Relaxed structures: Hg8S5Se3

The amount of As in Hg8S5Se3 was varied, by putting it in place of one S atom (site 2 of 5) in cells of 48 and 16 atoms. In each cell the atoms and the lattice relaxed.

As substituting for S (site 2 of 5) in Hg8S5Se3 (P3m1), 6.67% As, relaxed in PBEsol (Quantum ESPRESSO):
{"group": "P31m", "cell": {"a": 7.319, "c": 27.737}, "sites": [["As", "1a", 0, 0, 0.6539], ["Hg", "1a", 0, 0, 0.1318], ["Hg", "1a", 0, 0, 0.372], ["Hg", "1a", 0, 0, 0.7455], ["Hg", "2b", "1/3", "2/3", 0.1312], ["Hg", "2b", "1/3", "2/3", 0.3737], ["Hg", "2b", "1/3", "2/3", 0.7451], ["Hg", "3c", 0, 0.3253, 0.4932], ["Hg", "3c", 0, 0.3326, 0.9992], ["Hg", "3c", 0, 0.6641, 0.8783], ["Hg", "3c", 0, 0.6653, 0.2524], ["Hg", "3c", 0, 0.6686, 0.626], ["S", "1a", 0, 0, 0.2799], ["S", "2b", "1/3", "2/3", 0.281], ["S", "2b", "1/3", "2/3", 0.6538], ["S", "3c", 0, 0.3315, 0.9083], ["S", "3c", 0, 0.3322, 0.4013], ["S", "3c", 0, 0.6662, 0.1597], ["Se", "1a", 0, 0, 0.0357], ["Se", "2b", "1/3", "2/3", 0.0352], ["Se", "3c", 0, 0.6604, 0.5284], ["Se", "3c", 0, 0.6652, 0.7833]]}

As substituting for S (site 2 of 5) in Hg8S5Se3 (P3m1), 20% As, relaxed in PBEsol (Quantum ESPRESSO):
16
Lattice="4.2163 0 0 -2.1082 3.6515 0 0 0 27.9977" pbc="T T T"
S 0 2.434 2.509
Hg 2.108 1.217 3.355
Se 2.108 1.217 5.979
Hg 0 0 7.092
As 0 0 9.651
Hg 2.108 1.217 10.578
Se 2.108 1.217 13.252
Hg 0 2.434 14.261
S 0 2.434 16.804
Hg 0 0 17.597
S 0 0 20.159
Hg 2.108 1.217 20.954
S 2.108 1.217 23.518
Hg 0 0 24.317
Se 0 0 26.975
Hg 0 2.434 27.99
